HgZn4Se3Te2 (Imm2)

HgZn4Se3Te2 was derived from CdZn4Se3Te2 (Imm2; itself made from CdZn4Se5 by substitution) by replacing Cd by Hg.

How was it computed?
The geometry is from r2SCAN (our DFT code, 500 eV cutoff) under symmetry constraints. Single-point runs followed with the hybrid HSE06 (VASP).

Computing times, on virtual CPUs of a shared AMD EPYC server
Method | k-points | One run
r2SCAN (our DFT code) | 6×6×6 | 2.5 min on 1 CPU
r2SCAN+rVV10 (VASP) | 6×6×6 | not given
MVS (VASP) | 6×6×6 | not given
HSE06 (VASP) | 3×3×3 | not given
DD-r2SCANH (our DFT code) | 3×3×3 | 80 s on 2 CPUs
One run is the wall time to compute the 10-atom cell from scratch, at fixed geometry with those k-points, plus any analysis of its bands, orbitals and charges, which differs between methods. One run of DD-r2SCANH (our DFT code) leaves out the run for its permittivity.

Spin-orbit coupling is left out of the properties listed below, though the crystal holds Hg and Te. For the thermal conductivity, force constants were fitted to randomly displaced supercells, with k-meshes of their own, for the phonons' Boltzmann equation with three-phonon, four-phonon and isotope scattering. The crystal is perfect, ordered and at its 0 K volume, and conduction and scattering by electrons are left out. With r2SCAN or PBEsol, half of about 90 measured crystals came within a fifth and nine in ten within a factor of 2, not counting the softest and most anharmonic, for which no value is given. Heat that tunnels between modes is added, by Wigner's formula. A random alloy can conduct several times less than an ordered one, and tens of times less if its masses differ widely. A learned potential lacks long-range dipole forces, and is typically 10 to 25% from DFT.

What does the calculation predict?
Band gap (eV): r2SCAN gives 0.82, HSE06 gives 1.30
Formation energy (eV/atom): r2SCAN gives −0.606
Volume per atom (Å³): r2SCAN gives 26.25
Mean lattice thermal conductivity at 300 K (W/(m K)): r2SCAN gives 2.22

In r2SCAN the gap is direct; the valence edge is mainly Te p and Se p. MVS in the program VASP disagrees on the band gap, giving 1.82 eV. VdW-DF-cx in the program VASP disagrees on the band gap, giving 0.30 eV.

What is known of its stability?
At 0 K, r2SCAN finds no imaginary vibration at the zone centre.

Where are the atoms?
The crystal is orthorhombic (Imm2). Its primitive cell in extended XYZ format, in Å:
10
Lattice="0 -4.19 0 -4.2082 0 0 2.1041 -2.095 -14.8858" pbc="T T T"
Zn 0 -4.19 -3.323
Zn -2.104 -2.095 -6.01
Zn 0 -4.19 -8.692
Zn -2.104 -2.095 -11.825
Se -2.104 -4.19 -7.348
Se -2.104 -4.19 -13.157
Se 0 -2.095 -4.677
Hg 0 -4.19 -14.808
Te 0 -2.095 -10.261
Te -2.104 -4.19 -1.772